Trigonal V6Mo from first principles

The starting structure is a calculated one from the Alexandria database (agm005547009).

How was it computed?
We optimised the atoms and lattice with plane-wave r2SCAN in our DFT code, keeping the symmetry. We then ran the hybrid HSE06 (our DFT code) on the result. For comparison we relaxed it with PBEsol (our DFT code) and the machine-learned potential MACE-MPA-0.

Computing times, on virtual CPUs of a shared AMD EPYC server
Method | k-points | One run
r2SCAN (our DFT code) | 15×15×15 | 68 s on 4 CPUs
r2SCAN (VASP) | 15×15×15 | not given
PBEsol (our DFT code) | 15×15×15 | 82 s on 2 CPUs
SCAN+rVV10 (VASP) | 15×15×15 | not given
r2SCAN+SOC (our DFT code) | 15×15×15 | 69 s on 12 CPUs
HSE06 (our DFT code) | 14×14×14 | 2 min on 16 CPUs
MACE-MPA-0 | n/a | under 1 s on 1 CPU
One run is the wall time to compute the 7-atom cell from scratch, at fixed geometry with those k-points, plus any analysis of its bands, orbitals and charges, which differs between methods.

HSE06 tends to make a metal's bands too wide and its moments too large, so a GGA is often nearer to measurement. The density of states is a broadened average over interpolated bands, and can be 20% or more from the value at the Fermi level itself.

Where are the atoms?
The crystal is trigonal (R-3). Its primitive cell in extended XYZ format, in Å:
7
Lattice="0 0 2.6278 0 -6.462 0.8759 5.5963 3.231 0.8759" pbc="T T T"
V 2.427 0.476 0.849
V 3.17 -3.707 3.53
V 4.795 0.892 1.725
V 0.801 -4.123 2.654
V 3.971 -1.367 2.601
V 1.625 -1.864 1.778
Mo 0 0 0

What does the calculation predict?
Property | r2SCAN | HSE06 | PBEsol | MACE-MPA-0
Formation energy (eV/atom) | −0.044 | n/a | −0.042 | −0.044
Volume per atom (Å³) | 13.58 | n/a | 13.27 | 13.70
Bulk modulus (GPa) | n/a | n/a | 210 | 193
Density of states at E_F (states/eV per atom) | 1.38 | 1.01 | 1.43 | n/a
Shear modulus (GPa) | n/a | n/a | 52 | 38
Debye temperature from elasticity (K) | n/a | n/a | 382 | 328
Highest phonon at Γ (cm⁻¹) | n/a | n/a | 260 | 248

It has no band gap in r2SCAN, and the states at the Fermi level are mainly V d. It has none in HSE06 either.

What is known of its stability?
At 0 K, PBEsol finds no imaginary vibration at the zone centre.